Relaxed structures: HfNb2Mo3N6

A uniaxial stress strained HfNb2Mo3N6 along [1-100]. Positive strain is tensile. The atoms and the rest of the lattice relaxed, so that the only stress is the imposed one.

HfNb2Mo3N6 (P3m1), unstable to distortion according to a learned potential, relaxed in PBEsol (VASP):
{"group": "P3m1", "cell": {"a": 2.887, "c": 17.199}, "sites": [["Hf", "1a", 0, 0, 0.3343], ["Mo", "1a", 0, 0, 0.5028], ["Mo", "1a", 0, 0, 0.8347], ["Mo", "1a", 0, 0, 0.9968], ["N", "1b", "1/3", "2/3", 0.2462], ["N", "1b", "1/3", "2/3", 0.5849], ["N", "1b", "1/3", "2/3", 0.9156], ["N", "1c", "2/3", "1/3", 0.0774], ["N", "1c", "2/3", "1/3", 0.4221], ["N", "1c", "2/3", "1/3", 0.7531], ["Nb", "1a", 0, 0, 0.1634], ["Nb", "1a", 0, 0, 0.6686]]}

HfNb2Mo3N6 (P3m1), -3% uniaxial strain along [1-100], relaxed in r2SCAN (VASP):
{"group": "Cm", "cell": {"a": 4.891, "b": 2.944, "c": 17.344, "beta": 90.06}, "sites": [["Hf", "2a", 0.0005, 0, 0.3344], ["Mo", "2a", 0.0001, 0, 0.5024], ["Mo", "2a", 0.4989, 0.5, 0.9972], ["Mo", "2a", 0.4996, 0.5, 0.8346], ["N", "2a", 0.1604, 0.5, 0.753], ["N", "2a", 0.1613, 0.5, 0.0778], ["N", "2a", 0.1623, 0.5, 0.4209], ["N", "2a", 0.3377, 0, 0.9157], ["N", "2a", 0.3386, 0, 0.2472], ["N", "2a", 0.3405, 0, 0.5846], ["Nb", "2a", 0.0002, 0, 0.6684], ["Nb", "2a", 0.4999, 0.5, 0.1639]]}

HfNb2Mo3N6 (P3m1), -3% uniaxial strain along [1-100], relaxed in PBEsol (VASP):
{"group": "Cm", "cell": {"a": 4.85, "b": 2.92, "c": 17.269, "beta": 90.04}, "sites": [["Hf", "2a", 0.0004, 0, 0.3343], ["Mo", "2a", 0.0002, 0, 0.5028], ["Mo", "2a", 0.4989, 0.5, 0.9969], ["Mo", "2a", 0.4998, 0.5, 0.8346], ["N", "2a", 0.1606, 0.5, 0.7532], ["N", "2a", 0.1612, 0.5, 0.0773], ["N", "2a", 0.1621, 0.5, 0.4223], ["N", "2a", 0.338, 0, 0.9155], ["N", "2a", 0.3384, 0, 0.2462], ["N", "2a", 0.3403, 0, 0.5848], ["Nb", "2a", 0.0004, 0, 0.6686], ["Nb", "2a", 0.4997, 0.5, 0.1635]]}

HfNb2Mo3N6 (P3m1), -1.5% uniaxial strain along [1-100], relaxed in r2SCAN (VASP):
{"group": "Cm", "cell": {"a": 4.966, "b": 2.928, "c": 17.308, "beta": 90.03}, "sites": [["Hf", "2a", 0.0002, 0, 0.3344], ["Mo", "2a", 0.0001, 0, 0.5024], ["Mo", "2a", 0.4993, 0.5, 0.9971], ["Mo", "2a", 0.4999, 0.5, 0.8347], ["N", "2a", 0.1633, 0.5, 0.7529], ["N", "2a", 0.164, 0.5, 0.0779], ["N", "2a", 0.1645, 0.5, 0.4207], ["N", "2a", 0.3355, 0, 0.9158], ["N", "2a", 0.3359, 0, 0.2473], ["N", "2a", 0.3374, 0, 0.5847], ["Nb", "2a", 0.0002, 0, 0.6684], ["Nb", "2a", 0.4998, 0.5, 0.1638]]}

HfNb2Mo3N6 (P3m1), -1.5% uniaxial strain along [1-100], relaxed in PBEsol (VASP):
{"group": "Cm", "cell": {"a": 4.925, "b": 2.904, "c": 17.235, "beta": 90.03}, "sites": [["Hf", "2a", 0.0002, 0, 0.3343], ["Mo", "2a", 0.0001, 0, 0.5028], ["Mo", "2a", 0.4994, 0.5, 0.9969], ["Mo", "2a", 0.5, 0.5, 0.8346], ["N", "2a", 0.1635, 0.5, 0.7531], ["N", "2a", 0.164, 0.5, 0.0774], ["N", "2a", 0.1645, 0.5, 0.4222], ["N", "2a", 0.3355, 0, 0.9156], ["N", "2a", 0.3358, 0, 0.2462], ["N", "2a", 0.3371, 0, 0.5849], ["Nb", "2a", 0.0002, 0, 0.6686], ["Nb", "2a", 0.4997, 0.5, 0.1635]]}

HfNb2Mo3N6 (P3m1), +1.5% uniaxial strain along [1-100], relaxed in r2SCAN (VASP):
{"group": "Cm", "cell": {"a": 5.118, "b": 2.895, "c": 17.225, "beta": 90.04}, "sites": [["Hf", "2a", 0.0004, 0, 0.3345], ["Mo", "2a", 0.4993, 0.5, 0.997], ["Mo", "2a", 0.4998, 0.5, 0.8348], ["Mo", "2a", 0.4999, 0.5, 0.5025], ["N", "2a", 0.1685, 0.5, 0.9159], ["N", "2a", 0.1692, 0.5, 0.2475], ["N", "2a", 0.1707, 0.5, 0.5847], ["N", "2a", 0.33, 0, 0.7528], ["N", "2a", 0.3308, 0, 0.0781], ["N", "2a", 0.3315, 0, 0.4202], ["Nb", "2a", 0.0001, 0, 0.6683], ["Nb", "2a", 0.4999, 0.5, 0.1637]]}

HfNb2Mo3N6 (P3m1), +1.5% uniaxial strain along [1-100], relaxed in PBEsol (VASP):
{"group": "Cm", "cell": {"a": 5.075, "b": 2.872, "c": 17.154, "beta": 90.03}, "sites": [["Hf", "2a", 0.0003, 0, 0.3344], ["Mo", "2a", 0.0001, 0, 0.5028], ["Mo", "2a", 0.4993, 0.5, 0.9968], ["Mo", "2a", 0.4999, 0.5, 0.8347], ["N", "2a", 0.1685, 0.5, 0.9156], ["N", "2a", 0.1691, 0.5, 0.2464], ["N", "2a", 0.1703, 0.5, 0.5849], ["N", "2a", 0.3302, 0, 0.7531], ["N", "2a", 0.3309, 0, 0.0775], ["N", "2a", 0.3315, 0, 0.4219], ["Nb", "2a", 0.0001, 0, 0.6686], ["Nb", "2a", 0.4998, 0.5, 0.1634]]}

HfNb2Mo3N6 (P3m1), +3% uniaxial strain along [1-100], relaxed in r2SCAN (VASP):
{"group": "Cm", "cell": {"a": 5.193, "b": 2.883, "c": 17.171, "beta": 90.04}, "sites": [["Hf", "2a", 0.0012, 0, 0.3345], ["Mo", "2a", 0, 0, 0.5025], ["Mo", "2a", 0.4989, 0.5, 0.9971], ["Mo", "2a", 0.4991, 0.5, 0.8348], ["N", "2a", 0.1698, 0.5, 0.9159], ["N", "2a", 0.1722, 0.5, 0.2478], ["N", "2a", 0.1736, 0.5, 0.5847], ["N", "2a", 0.327, 0, 0.7528], ["N", "2a", 0.3281, 0, 0.0783], ["N", "2a", 0.3301, 0, 0.4199], ["Nb", "2a", 0, 0, 0.1636], ["Nb", "2a", 0.0001, 0, 0.6683]]}

HfNb2Mo3N6 (P3m1), +3% uniaxial strain along [1-100], relaxed in PBEsol (VASP):
{"group": "Cm", "cell": {"a": 5.15, "b": 2.859, "c": 17.104, "beta": 90.03}, "sites": [["Hf", "2a", 0.0008, 0, 0.3344], ["Mo", "2a", 0, 0, 0.5028], ["Mo", "2a", 0.4991, 0.5, 0.9969], ["Mo", "2a", 0.4995, 0.5, 0.8347], ["N", "2a", 0.17, 0.5, 0.9156], ["N", "2a", 0.1718, 0.5, 0.2466], ["N", "2a", 0.1732, 0.5, 0.5849], ["N", "2a", 0.3274, 0, 0.7531], ["N", "2a", 0.3284, 0, 0.0776], ["N", "2a", 0.3297, 0, 0.4217], ["Nb", "2a", 0.0001, 0, 0.6686], ["Nb", "2a", 0.4999, 0.5, 0.1633]]}

HfNb2Mo3N6 (P3m1), +3% uniaxial strain along [1-100], other dimensions held, relaxed in r2SCAN (VASP):
{"group": "Cm", "cell": {"a": 5.193, "b": 2.911, "c": 17.269, "beta": 90.0}, "sites": [["Hf", "2a", 0.0008, 0, 0.6655], ["Mo", "2a", 0.499, 0.5, 0.003], ["Mo", "2a", 0.4995, 0.5, 0.1652], ["Mo", "2a", 0.5, 0.5, 0.4975], ["N", "2a", 0.1689, 0.5, 0.0841], ["N", "2a", 0.1704, 0.5, 0.7523], ["N", "2a", 0.1721, 0.5, 0.4152], ["N", "2a", 0.3286, 0, 0.2473], ["N", "2a", 0.3297, 0, 0.9218], ["N", "2a", 0.3311, 0, 0.5801], ["Nb", "2a", 0.0001, 0, 0.3317], ["Nb", "2a", 0.4999, 0.5, 0.8364]]}

HfNb2Mo3N6 (P3m1), +3% uniaxial strain along [1-100], other dimensions held, relaxed in PBEsol (VASP):
{"group": "Cm", "cell": {"a": 5.15, "b": 2.887, "c": 17.198, "beta": 90.0}, "sites": [["Hf", "2a", 0.0006, 0, 0.6656], ["Mo", "2a", 0, 0, 0.4972], ["Mo", "2a", 0.4991, 0.5, 0.0032], ["Mo", "2a", 0.4997, 0.5, 0.1653], ["N", "2a", 0.1691, 0.5, 0.0844], ["N", "2a", 0.1702, 0.5, 0.7536], ["N", "2a", 0.1717, 0.5, 0.415], ["N", "2a", 0.3289, 0, 0.2469], ["N", "2a", 0.3299, 0, 0.9225], ["N", "2a", 0.3308, 0, 0.5783], ["Nb", "2a", 0.0001, 0, 0.3314], ["Nb", "2a", 0.4998, 0.5, 0.8367]]}
